Relaxed structures: CdGa2Se2Te2

One point defect at a time was put into CdGa2Se2Te2: Ga vacancy (site 2 of 2); F interstitial. The perfect cell has 35 atoms. Its lattice was held, and the atoms relaxed.

CdGa2Se2Te2 (P1), relaxed in r2SCAN+D3(BJ):
35
Lattice="2.8634 8.8647 -5.6843 8.8371 -3.1521 -5.6447 -8.9892 2.8696 -5.6557" pbc="T T T"
Cd 2.707 8.574 -16.972
Ga 2.889 5.735 -14.157
Se 4.226 4.174 -12.852
Te 1.322 7.446 -12.937
Se -1.729 10.185 -12.87
Ga -3.144 8.929 -11.353
Ga 2.811 2.918 -11.335
Cd -0.175 5.715 -11.309
Cd 5.76 5.71 -11.313
Se 1.489 4.28 -9.816
Se 7.425 4.275 -9.819
Se -4.466 10.291 -9.834
Te -1.776 1.383 -9.712
Te 4.159 1.378 -9.716
Te -1.795 7.389 -9.734
Te 4.14 7.384 -9.737
Ga 0.006 2.876 -8.494
Ga 5.942 2.87 -8.498
Ga -0.013 8.881 -8.516
Te 4.394 -1.424 -7.256
Te -7.496 4.593 -7.271
Te -1.561 4.587 -7.274
Te 4.375 4.582 -7.278
Se 1.344 1.315 -7.189
Se 7.279 1.31 -7.192
Se 1.325 7.321 -7.211
Ga -0.072 0.059 -5.672
Ga 5.864 0.054 -5.676
Ga -0.091 6.065 -5.694
Cd -3.058 2.856 -5.646
Cd 2.878 2.851 -5.65
Se -1.394 1.421 -4.153
Se 4.542 1.416 -4.157
Te 1.258 4.525 -4.075
Ga 3.06 0.011 -2.835

A neutral Ga vacancy (site 2 of 2) in CdGa2Se2Te2 (P1), 35-atom cell, spin-polarized, relaxed in r2SCAN:
34
Lattice="2.8912 8.9316 -5.7039 8.9116 -3.1854 -5.6847 -9.0687 2.8792 -5.69" pbc="T T T"
Ga 3.076 5.785 -14.105
Te 2.241 7.626 -12.332
Ga 2.788 2.84 -11.521
Cd -0.069 5.986 -11.5
Ga -3.178 9.036 -11.447
Cd 5.814 5.592 -11.348
Cd 11.724 5.729 -11.346
Se 1.461 4.296 -10.092
Te 3.857 7.077 -9.922
Te -1.806 7.474 -9.859
Se -4.492 10.377 -9.906
Te 4.152 1.361 -9.787
Se 7.472 4.234 -9.791
Te -1.769 1.394 -9.688
Ga 0.115 2.914 -8.617
Ga -0.076 9.052 -8.566
Ga 5.911 2.888 -8.491
Se 1.65 1.429 -7.537
Te -7.701 4.562 -7.381
Te 4.376 4.724 -7.357
Se -4.775 1.413 -7.307
Te -1.491 4.542 -7.258
Se -4.559 7.209 -7.292
Te 4.35 -1.456 -7.194
Se 1.215 7.436 -7.194
Se 7.27 1.417 -7.124
Cd -3.034 2.725 -5.66
Cd 2.8 2.963 -5.723
Ga -0.091 6.097 -5.662
Ga 5.872 0.026 -5.646
Se -1.465 1.305 -4.204
Se 4.393 1.361 -4.23
Te 1.345 4.679 -3.978
Ga 2.829 -0.065 -3.024

A neutral Ga vacancy (site 2 of 2) in CdGa2Se2Te2 (P1), 35-atom cell, spin-polarized, relaxed in PBEsol:
34
Lattice="2.8472 8.7889 -5.6802 8.7724 -3.1293 -5.6546 -8.9232 2.8361 -5.6581" pbc="T T T"
Ga 3.019 5.733 -14.02
Te 2.185 7.564 -12.242
Ga 2.765 2.791 -11.465
Cd -0.054 5.896 -11.439
Ga -3.124 8.91 -11.384
Cd 5.729 5.521 -11.31
Cd 11.547 5.658 -11.296
Se 1.481 4.258 -9.999
Te 3.781 6.897 -9.81
Te -1.816 7.305 -9.784
Se -4.389 10.28 -9.833
Te 4.087 1.292 -9.727
Se 7.394 4.246 -9.729
Te -1.779 1.34 -9.617
Ga 0.105 2.858 -8.55
Ga 5.827 2.862 -8.479
Ga -0.074 8.89 -8.531
Se 1.591 1.338 -7.463
Te 4.258 4.69 -7.351
Se -4.634 1.369 -7.274
Te -1.521 4.516 -7.258
Se -4.441 7.082 -7.287
Te 4.251 -1.388 -7.2
Se 1.248 7.287 -7.19
Se 7.211 1.387 -7.124
Cd 2.719 2.889 -5.701
Ga 5.784 0.047 -5.624
Cd -2.963 2.711 -5.624
Ga -0.092 6.008 -5.637
Se -1.392 1.234 -4.231
Se 4.337 1.382 -4.184
Te 1.301 4.574 -3.945
Ga 2.779 -0.092 -2.997
Te 1.306 1.688 -1.715

A neutral Ga vacancy (site 2 of 2) in CdGa2Se2Te2 (P1), 35-atom cell, spin-polarized, relaxed in r2SCAN+D3(BJ):
34
Lattice="2.8634 8.8647 -5.6843 8.8371 -3.1521 -5.6447 -8.9892 2.8696 -5.6557" pbc="T T T"
Ga 3.052 5.766 -14.024
Te 2.208 7.613 -12.276
Cd -0.061 5.953 -11.456
Ga 2.767 2.837 -11.446
Ga -3.156 8.979 -11.395
Cd 5.771 5.567 -11.277
Cd 11.627 5.687 -11.285
Se 1.457 4.291 -10.012
Te 3.811 7.05 -9.874
Te -1.801 7.412 -9.811
Se -4.437 10.328 -9.848
Te 4.114 1.347 -9.727
Se 7.428 4.241 -9.709
Te -1.769 1.376 -9.614
Ga 0.108 2.9 -8.556
Ga -0.068 8.985 -8.534
Ga 5.862 2.878 -8.441
Se 1.63 1.4 -7.487
Se -4.727 1.402 -7.281
Te -7.654 4.555 -7.343
Te 4.307 4.7 -7.329
Se -4.507 7.155 -7.263
Te 4.307 -1.426 -7.157
Te -1.505 4.533 -7.228
Se 1.218 7.362 -7.179
Se 7.227 1.393 -7.101
Cd 2.77 2.935 -5.685
Ga 5.829 0.033 -5.607
Cd -3.006 2.707 -5.636
Ga -0.096 6.062 -5.631
Se -1.424 1.308 -4.182
Se 4.379 1.38 -4.187
Te 1.317 4.637 -3.952
Ga 2.804 -0.049 -3.01

A neutral F interstitial in CdGa2Se2Te2 (P1), 35-atom cell, relaxed in r2SCAN:
36
Lattice="2.8912 8.9316 -5.7039 8.9116 -3.1854 -5.6847 -9.0687 2.8792 -5.69" pbc="T T T"
Ga 3.208 6.071 -13.922
Te 1.222 7.549 -12.993
Se 4.273 4.081 -12.901
F 4.326 7.134 -12.834
Ga -3.164 8.978 -11.504
Ga 2.822 2.902 -11.378
Cd 5.714 5.773 -11.377
Cd -0.207 5.766 -11.345
Se -4.518 10.396 -10.115
Se 1.487 4.292 -9.883
Se 7.443 4.251 -9.917
Te 4.18 1.312 -9.763
Te -1.726 1.389 -9.802
Te -1.834 7.482 -9.797
Te 4.164 7.456 -9.687
Ga 5.991 2.835 -8.58
Ga -0.005 8.947 -8.57
Ga 0.018 2.896 -8.512
Te 4.441 4.561 -7.353
Te -7.56 4.679 -7.353
Te 4.511 -1.473 -7.257
Se -4.624 1.353 -7.277
Te -1.574 4.603 -7.308
Se 1.285 7.336 -7.255
Se 7.373 1.33 -7.232
Se 1.34 1.352 -7.19
Cd 2.824 8.935 -5.823
Ga -0.083 0 -5.713
Ga 5.95 0.047 -5.72
Cd -3.084 2.85 -5.678
Cd 2.867 2.908 -5.664
Ga -0.1 6.043 -5.678
Se -1.406 1.414 -4.188
Se 4.578 1.414 -4.23
Te 1.456 4.699 -4.05
Ga 3.086 0.046 -2.867

A neutral F interstitial in CdGa2Se2Te2 (P1), 35-atom cell, relaxed in PBEsol:
36
Lattice="2.8472 8.7889 -5.6802 8.7724 -3.1293 -5.6546 -8.9232 2.8361 -5.6581" pbc="T T T"
Ga 3.106 5.966 -13.901
Te 1.119 7.48 -12.975
Se 4.253 4.005 -12.878
F 4.162 7.067 -12.732
Ga -3.101 8.842 -11.438
Ga 2.792 2.864 -11.328
Cd -0.204 5.678 -11.3
Cd 5.636 5.657 -11.32
Se -4.376 10.296 -10.011
Se 7.363 4.236 -9.833
Se 1.502 4.287 -9.821
Te -1.719 1.334 -9.725
Te 4.087 1.25 -9.69
Te -1.827 7.316 -9.718
Te 4.08 7.279 -9.622
Ga 5.9 2.787 -8.533
Ga 0.023 2.876 -8.47
Ga 0.016 8.805 -8.534
Se -4.491 1.303 -7.26
Te 4.331 4.522 -7.334
Te -7.485 4.633 -7.336
Te -1.592 4.576 -7.288
Te 4.384 -1.433 -7.248
Se 1.372 1.326 -7.183
Se 7.303 1.266 -7.222
Se 1.332 7.193 -7.24
Cd 2.809 8.79 -5.78
Ga -0.067 -0.031 -5.718
Ga 5.845 0.044 -5.692
Cd -3.018 2.804 -5.643
Cd 2.825 2.872 -5.624
Ga -0.083 5.959 -5.649
Se -1.336 1.423 -4.156
Se 4.534 1.437 -4.18
Te 1.393 4.58 -3.985
Ga 3.035 0.042 -2.842

A neutral F interstitial in CdGa2Se2Te2 (P1), 35-atom cell, relaxed in r2SCAN+D3(BJ):
36
Lattice="2.8634 8.8647 -5.6843 8.8371 -3.1521 -5.6447 -8.9892 2.8696 -5.6557" pbc="T T T"
Ga 3.156 6.032 -13.868
Se 4.25 4.05 -12.852
Te 1.179 7.527 -12.938
F 4.25 7.094 -12.746
Ga -3.134 8.929 -11.443
Ga 2.805 2.901 -11.313
Cd -0.201 5.733 -11.284
Cd 5.664 5.728 -11.317
Se -4.451 10.356 -10.042
Se 1.494 4.297 -9.815
Se 7.394 4.256 -9.846
Te 4.134 1.304 -9.699
Te -1.718 1.386 -9.737
Te -1.83 7.424 -9.74
Te 4.116 7.393 -9.63
Ga 5.943 2.824 -8.53
Ga 0.025 2.893 -8.461
Ga 0 8.889 -8.532
Te 4.384 4.543 -7.318
Te -1.576 4.591 -7.273
Te -7.512 4.666 -7.317
Te 4.452 -1.443 -7.217
Se -4.564 1.339 -7.248
Se 1.346 1.339 -7.162
Se 7.325 1.308 -7.207
Se 1.289 7.27 -7.236
Cd 2.81 8.861 -5.799
Ga -0.078 0.003 -5.683
Ga 5.897 0.058 -5.685
Ga -0.097 6.013 -5.651
Cd -3.05 2.831 -5.644
Cd 2.844 2.889 -5.625
Se -1.372 1.429 -4.15
Se 4.556 1.428 -4.188
Te 1.421 4.654 -4.018
Ga 3.062 0.051 -2.844
